Relaxed structures: V3Zn

In V3Zn, every Zn atom was replaced by Li, Ag or In. Each began in the structure of V3Zn, and the atoms and the lattice relaxed within its symmetry.

V3Zn (Cmmm), relaxed in PBEsol (our DFT code):
{"group": "Cmmm", "cell": {"a": 3.061, "b": 3.991, "c": 8.541}, "sites": [["V", "2a", 0, 0, 0], ["V", "4l", 0, 0.5, 0.2449], ["Zn", "2d", 0, 0, 0.5]]}

V3Zn (Cmmm), relaxed in LDA (GPAW):
{"group": "Cmmm", "cell": {"a": 3.033, "b": 3.944, "c": 8.458}, "sites": [["V", "2a", 0, 0, 0], ["V", "4l", 0, 0.5, 0.2455], ["Zn", "2d", 0, 0, 0.5]]}

V3Zn (Cmmm), relaxed in MS-B86bl (VASP):
{"group": "Cmmm", "cell": {"a": 3.114, "b": 4.01, "c": 8.631}, "sites": [["V", "2a", 0, 0, 0], ["V", "4l", 0, 0.5, 0.2457], ["Zn", "2d", 0, 0, 0.5]]}

V3Zn (Cmmm), relaxed in HSE12s (our DFT code):
{"group": "Cmmm", "cell": {"a": 3.105, "b": 3.902, "c": 8.755}, "sites": [["V", "2a", 0, 0, 0], ["V", "4l", 0, 0.5, 0.2448], ["Zn", "2d", 0, 0, 0.5]]}

V3Zn (Cmmm), relaxed in HSE06 (our DFT code):
{"group": "Cmmm", "cell": {"a": 3.07, "b": 3.962, "c": 8.731}, "sites": [["V", "2a", 0, 0, 0], ["V", "4l", 0, 0.5, 0.2444], ["Zn", "2d", 0, 0, 0.5]]}

V3Li (Cmmm), relaxed in r2SCAN (our DFT code):
{"group": "Cmmm", "cell": {"a": 3.025, "b": 3.954, "c": 9.326}, "sites": [["Li", "2d", 0, 0, 0.5], ["V", "2a", 0, 0, 0], ["V", "4l", 0, 0.5, 0.2292]]}

V3Li (Cmmm), relaxed in PBEsol (our DFT code):
{"group": "Cmmm", "cell": {"a": 2.983, "b": 3.949, "c": 9.204}, "sites": [["Li", "2d", 0, 0, 0.5], ["V", "2a", 0, 0, 0], ["V", "4l", 0, 0.5, 0.2304]]}

V3Li (Cmmm), relaxed in MS-B86bl (VASP):
{"group": "Cmmm", "cell": {"a": 3.023, "b": 3.991, "c": 9.349}, "sites": [["Li", "2d", 0, 0, 0.5], ["V", "2a", 0, 0, 0], ["V", "4l", 0, 0.5, 0.2294]]}

V3Li (Cmmm), relaxed in HSE12s (our DFT code):
{"group": "Cmmm", "cell": {"a": 3.024, "b": 3.852, "c": 9.394}, "sites": [["Li", "2d", 0, 0, 0.5], ["V", "2a", 0, 0, 0], ["V", "4l", 0, 0.5, 0.2293]]}

V3Li (Cmmm), relaxed in HSE06 (our DFT code):
{"group": "Cmmm", "cell": {"a": 3.015, "b": 3.887, "c": 9.374}, "sites": [["Li", "2d", 0, 0, 0.5], ["V", "2a", 0, 0, 0], ["V", "4l", 0, 0.5, 0.2294]]}

V3Ag (Cmmm), relaxed in MS-B86bl (VASP):
{"group": "Cmmm", "cell": {"a": 3.092, "b": 4.248, "c": 8.708}, "sites": [["Ag", "2d", 0, 0, 0.5], ["V", "2a", 0, 0, 0], ["V", "4l", 0, 0.5, 0.2324]]}

V3Ag (Cmmm), relaxed in HSE12s (our DFT code) (doubtful: it relaxed to a cell whose proportions differ from the given one's by over 8%):
{"group": "Cmmm", "cell": {"a": 3.096, "b": 4.058, "c": 8.969}, "sites": [["Ag", "2d", 0, 0, 0.5], ["V", "2a", 0, 0, 0], ["V", "4l", 0, 0.5, 0.2315]]}

V3Ag (Cmmm), relaxed in HSE06 (our DFT code):
{"group": "Cmmm", "cell": {"a": 3.04, "b": 4.279, "c": 8.709}, "sites": [["Ag", "2d", 0, 0, 0.5], ["V", "2a", 0, 0, 0], ["V", "4l", 0, 0.5, 0.2274]]}

V3In (Cmmm), unstable to distortion according to a learned potential, relaxed in PBEsol (our DFT code):
{"group": "Cmmm", "cell": {"a": 3.163, "b": 4.515, "c": 8.418}, "sites": [["In", "2d", 0, 0, 0.5], ["V", "2a", 0, 0, 0], ["V", "4l", 0, 0.5, 0.2204]]}

V3In (Cmmm), unstable to distortion according to a learned potential, relaxed in MS-B86bl (VASP):
{"group": "Cmmm", "cell": {"a": 3.233, "b": 4.504, "c": 8.495}, "sites": [["In", "2d", 0, 0, 0.5], ["V", "2a", 0, 0, 0], ["V", "4l", 0, 0.5, 0.2227]]}

V3In (Cmmm), unstable to distortion according to a learned potential, relaxed in HSE12s (our DFT code):
{"group": "Cmmm", "cell": {"a": 3.315, "b": 4.423, "c": 8.272}, "sites": [["In", "2d", 0, 0, 0.5], ["V", "2a", 0, 0, 0], ["V", "4l", 0, 0.5, 0.2208]]}

V3In (Cmmm), unstable to distortion according to a learned potential, relaxed in HSE06 (our DFT code):
{"group": "Cmmm", "cell": {"a": 3.265, "b": 4.441, "c": 8.381}, "sites": [["In", "2d", 0, 0, 0.5], ["V", "2a", 0, 0, 0], ["V", "4l", 0, 0.5, 0.221]]}

V3Ag (Cmmm), held on the lattice of V3Zn, relaxed in r2SCAN (our DFT code):
{"group": "Cmmm", "cell": {"a": 3.1, "b": 3.992, "c": 8.615}, "sites": [["Ag", "2d", 0, 0, 0.5], ["V", "2a", 0, 0, 0], ["V", "4l", 0, 0.5, 0.2356]]}

V3Ag (Cmmm), held on the lattice of V3Zn, relaxed in PBEsol (our DFT code):
{"group": "Cmmm", "cell": {"a": 3.061, "b": 3.991, "c": 8.541}, "sites": [["Ag", "2d", 0, 0, 0.5], ["V", "2a", 0, 0, 0], ["V", "4l", 0, 0.5, 0.2357]]}

V3Ag (Cmmm), held on the lattice of V3Zn, relaxed in MS-B86bl (VASP):
{"group": "Cmmm", "cell": {"a": 3.115, "b": 4.01, "c": 8.629}, "sites": [["Ag", "2d", 0, 0, 0.5], ["V", "2a", 0, 0, 0], ["V", "4l", 0, 0.5, 0.2372]]}

V3Ag (Cmmm), held on the lattice of V3Zn, relaxed in HSE12s (our DFT code):
{"group": "Cmmm", "cell": {"a": 3.107, "b": 3.901, "c": 8.753}, "sites": [["Ag", "2d", 0, 0, 0.5], ["V", "2a", 0, 0, 0], ["V", "4l", 0, 0.5, 0.2351]]}

V3Ag (Cmmm), held on the lattice of V3Zn, relaxed in HSE06 (our DFT code):
{"group": "Cmmm", "cell": {"a": 3.071, "b": 3.962, "c": 8.731}, "sites": [["Ag", "2d", 0, 0, 0.5], ["V", "2a", 0, 0, 0], ["V", "4l", 0, 0.5, 0.2346]]}
